Relaxed structures: Cu2SnP2Cl2

A uniaxial stress strained Cu2SnP2Cl2 along [001]. Positive strain is tensile. Indices refer to the conventional cell of the ordered crystal (Fmm2). The atoms and the rest of the lattice relaxed, so that the only stress is the imposed one.

Cu2SnP2Cl2 (Fmm2), -1.2% uniaxial strain along [001], relaxed in PBE+D3(BJ) (VASP):
{"group": "Fmm2", "cell": {"a": 6.103, "b": 7.923, "c": 11.835}, "sites": [["Cl", "8c", 0, 0.1959, 0.1172], ["Cu", "8b", 0.25, 0.25, 0.2736], ["P", "8d", 0.1743, 0, 0.8542], ["Sn", "4a", 0, 0, 0.51]]}

Cu2SnP2Cl2 (Fmm2), +1.2% uniaxial strain along [001], relaxed in PBE+D3(BJ) (VASP):
{"group": "Fmm2", "cell": {"a": 6.123, "b": 7.817, "c": 12.122}, "sites": [["Cl", "8c", 0, 0.1994, 0.1193], ["Cu", "8b", 0.25, 0.25, 0.2724], ["P", "8d", 0.1738, 0, 0.8549], ["Sn", "4a", 0, 0, 0.5066]]}

Cu2SnP2Cl2 (Fmm2), +2.4% uniaxial strain along [001], relaxed in PBE+D3(BJ) (VASP):
{"group": "Fmm2", "cell": {"a": 6.137, "b": 7.759, "c": 12.266}, "sites": [["Cl", "8c", 0, 0.2014, 0.1204], ["Cu", "8b", 0.25, 0.25, 0.2717], ["P", "8d", 0.1734, 0, 0.8554], ["Sn", "4a", 0, 0, 0.505]]}

Cu2SnP2Cl2 (Fmm2), +2.4% uniaxial strain along [001], other dimensions held, relaxed in PBE+D3(BJ) (VASP):
{"group": "Fmm2", "cell": {"a": 6.111, "b": 7.872, "c": 12.266}, "sites": [["Cl", "8c", 0, 0.2006, 0.1202], ["Cu", "8b", 0.25, 0.25, 0.2727], ["P", "8d", 0.1743, 0, 0.854], ["Sn", "4a", 0, 0, 0.5063]]}
